Relaxed structures: InGaAl2P4

In InGaAl2P4, one Al atom in 8 (site 3 of 3) was replaced by Cd or Pb. All runs used one cell of 32 atoms, in which the atoms and the lattice relaxed.

InGaAl2P4 (P-4m2), relaxed in r2SCAN+rVV10+SOC:
{"group": "P-4m2", "cell": {"a": 3.929, "c": 22.294}, "sites": [["Al", "1a", 0, 0, 0], ["Al", "1d", 0, 0, 0.5], ["Al", "2e", 0, 0, 0.2403], ["Ga", "2f", 0.5, 0.5, 0.1201], ["In", "2f", 0.5, 0.5, 0.3701], ["P", "2g", 0, 0.5, 0.0599], ["P", "2g", 0, 0.5, 0.2995], ["P", "2g", 0, 0.5, 0.5593], ["P", "2g", 0, 0.5, 0.8197]]}

InGaAl2P4 (P-4m2), relaxed in HSE06:
{"group": "P-4m2", "cell": {"a": 3.94, "c": 22.348}, "sites": [["Al", "1a", 0, 0, 0], ["Al", "1d", 0, 0, 0.5], ["Al", "2e", 0, 0, 0.2407], ["Ga", "2f", 0.5, 0.5, 0.1203], ["In", "2f", 0.5, 0.5, 0.3703], ["P", "2g", 0, 0.5, 0.0599], ["P", "2g", 0, 0.5, 0.2999], ["P", "2g", 0, 0.5, 0.5593], ["P", "2g", 0, 0.5, 0.8193]]}

Cd substituting for Al (site 3 of 3) in InGaAl2P4 (P-4m2), 1 in 8, relaxed in r2SCAN:
{"group": "I-42m", "cell": {"a": 5.568, "c": 45.323}, "sites": [["Al", "2b", 0, 0, 0.5], ["Al", "4e", 0, 0, 0.1317], ["Al", "4e", 0, 0, 0.2501], ["Al", "4e", 0, 0, 0.369], ["Cd", "2a", 0, 0, 0], ["Ga", "8h", 0, 0.5, 0.1907], ["In", "8h", 0, 0.5, 0.0668], ["P", "8i", 0.2367, 0.2367, 0.4676], ["P", "8i", 0.2478, 0.2478, 0.1022], ["P", "8i", 0.2492, 0.2492, 0.339], ["P", "8i", 0.2497, 0.2497, 0.2205]]}

Cd substituting for Al (site 3 of 3) in InGaAl2P4 (P-4m2), 1 in 8, relaxed in PBEsol:
{"group": "I-42m", "cell": {"a": 5.554, "c": 45.119}, "sites": [["Al", "2b", 0, 0, 0.5], ["Al", "4e", 0, 0, 0.1315], ["Al", "4e", 0, 0, 0.2501], ["Al", "4e", 0, 0, 0.3693], ["Cd", "2a", 0, 0, 0], ["Ga", "8h", 0, 0.5, 0.1906], ["In", "8h", 0, 0.5, 0.0665], ["P", "8i", 0.2386, 0.2386, 0.4679], ["P", "8i", 0.2478, 0.2478, 0.1018], ["P", "8i", 0.2491, 0.2491, 0.3391], ["P", "8i", 0.2497, 0.2497, 0.2203]]}

Cd substituting for Al (site 3 of 3) in InGaAl2P4 (P-4m2), 1 in 8, relaxed in r2SCAN+rVV10+SOC:
{"group": "I-42m", "cell": {"a": 5.552, "c": 45.213}, "sites": [["Al", "2b", 0, 0, 0.5], ["Al", "4e", 0, 0, 0.1316], ["Al", "4e", 0, 0, 0.2501], ["Al", "4e", 0, 0, 0.369], ["Cd", "2a", 0, 0, 0], ["Ga", "8h", 0, 0.5, 0.1907], ["In", "8h", 0, 0.5, 0.0668], ["P", "8i", 0.237, 0.237, 0.4677], ["P", "8i", 0.2477, 0.2477, 0.1021], ["P", "8i", 0.2491, 0.2491, 0.339], ["P", "8i", 0.2497, 0.2497, 0.2204]]}

Cd substituting for Al (site 3 of 3) in InGaAl2P4 (P-4m2), 1 in 8, relaxed in HSE06:
{"group": "I-42m", "cell": {"a": 5.57, "c": 45.318}, "sites": [["Al", "2b", 0, 0, 0.5], ["Al", "4e", 0, 0, 0.1315], ["Al", "4e", 0, 0, 0.2501], ["Al", "4e", 0, 0, 0.3691], ["Cd", "2a", 0, 0, 0], ["Ga", "8h", 0, 0.5, 0.1907], ["In", "8h", 0, 0.5, 0.0668], ["P", "8i", 0.2365, 0.2365, 0.4675], ["P", "8i", 0.2477, 0.2477, 0.102], ["P", "8i", 0.2491, 0.2491, 0.3391], ["P", "8i", 0.2497, 0.2497, 0.2205]]}

Pb substituting for Al (site 3 of 3) in InGaAl2P4 (P-4m2), 1 in 8, relaxed in r2SCAN:
{"group": "I-42m", "cell": {"a": 5.616, "c": 45.183}, "sites": [["Al", "2b", 0, 0, 0.5], ["Al", "4e", 0, 0, 0.1326], ["Al", "4e", 0, 0, 0.2501], ["Al", "4e", 0, 0, 0.3684], ["Ga", "8h", 0, 0.5, 0.1911], ["In", "8h", 0, 0.5, 0.0683], ["P", "8i", 0.2229, 0.2229, 0.4659], ["P", "8i", 0.2465, 0.2465, 0.1031], ["P", "8i", 0.2487, 0.2487, 0.3385], ["P", "8i", 0.2496, 0.2496, 0.2207], ["Pb", "2a", 0, 0, 0]]}

Pb substituting for Al (site 3 of 3) in InGaAl2P4 (P-4m2), 1 in 8, relaxed in PBEsol:
{"group": "I-42m", "cell": {"a": 5.6, "c": 45.031}, "sites": [["Al", "2b", 0, 0, 0.5], ["Al", "4e", 0, 0, 0.1326], ["Al", "4e", 0, 0, 0.2501], ["Al", "4e", 0, 0, 0.3686], ["Ga", "8h", 0, 0.5, 0.191], ["In", "8h", 0, 0.5, 0.0682], ["P", "8i", 0.2235, 0.2235, 0.4659], ["P", "8i", 0.2464, 0.2464, 0.1029], ["P", "8i", 0.2485, 0.2485, 0.3385], ["P", "8i", 0.2494, 0.2494, 0.2206], ["Pb", "2a", 0, 0, 0]]}

Pb substituting for Al (site 3 of 3) in InGaAl2P4 (P-4m2), 1 in 8, relaxed in r2SCAN+rVV10+SOC:
{"group": "I-42m", "cell": {"a": 5.599, "c": 45.056}, "sites": [["Al", "2b", 0, 0, 0.5], ["Al", "4e", 0, 0, 0.1326], ["Al", "4e", 0, 0, 0.2501], ["Al", "4e", 0, 0, 0.3685], ["Ga", "8h", 0, 0.5, 0.191], ["In", "8h", 0, 0.5, 0.0682], ["P", "8i", 0.2234, 0.2234, 0.466], ["P", "8i", 0.2465, 0.2465, 0.103], ["P", "8i", 0.2486, 0.2486, 0.3386], ["P", "8i", 0.2495, 0.2495, 0.2206], ["Pb", "2a", 0, 0, 0]]}

Pb substituting for Al (site 3 of 3) in InGaAl2P4 (P-4m2), 1 in 8, relaxed in HSE06:
{"group": "I-42m", "cell": {"a": 5.617, "c": 45.158}, "sites": [["Al", "2b", 0, 0, 0.5], ["Al", "4e", 0, 0, 0.1324], ["Al", "4e", 0, 0, 0.2501], ["Al", "4e", 0, 0, 0.3687], ["Ga", "8h", 0, 0.5, 0.1909], ["In", "8h", 0, 0.5, 0.0681], ["P", "8i", 0.2237, 0.2237, 0.466], ["P", "8i", 0.2465, 0.2465, 0.1028], ["P", "8i", 0.2487, 0.2487, 0.3388], ["P", "8i", 0.2495, 0.2495, 0.2206], ["Pb", "2a", 0, 0, 0]]}
